Computed properties of Pt6ZnSn (P4/mmm)

The starting structure is that of Pt3Al (P4/mbm), with Al replaced by equal parts of Zn and Sn in one ordered arrangement.

The geometry is from PBE (VASP, 450 eV cutoff) under symmetry constraints. Values from the machine-learned potential PET-OMat-S follow a separate relaxation.

Computing times, on virtual CPUs of a shared server
Method | k-points | One run
PBE (VASP) | 7×7×9 | 2.7 min on 1 CPU
PET-OMat-S | n/a | under 1 s on 1 CPU
One run is the wall time to compute the 8-atom cell from scratch, at fixed geometry with those k-points, plus any analysis of its bands, orbitals and charges, which differs between methods.

The density of states is a broadened average over interpolated bands, and can be 20% or more from the value at the Fermi level itself. The k-mesh alone can make changes of about 3% in the density of states, so its trend here is hardly resolved.

The crystal is tetragonal (P4/mmm). Its primitive cell in fractional coordinates:
a, b, c = 5.648, 5.648, 3.997 Å; α, β, γ = 90°, 90°, 90°
Zn 0.5 0.5 0.5
Sn 0 0 0.5
Pt 0.7451 0.2549 0
Pt 0.2549 0.7451 0
Pt 0.7451 0.7451 0
Pt 0.2549 0.2549 0
Pt 0.5 0 0.5
Pt 0 0.5 0.5

Property | PBE | PET-OMat-S
Formation energy (eV/atom) | −0.348 | −0.361
Volume per atom (Å³) | 15.94 | 15.92
Bulk modulus (GPa) | n/a | 199
Density of states at E_F (states/eV per atom) | 0.73 | n/a
Highest phonon at Γ (cm⁻¹) | 179 | 179

It has no band gap in PBE, and the states at the Fermi level are mainly Pt d.

At 0 K, PBE finds no imaginary vibration at the zone centre.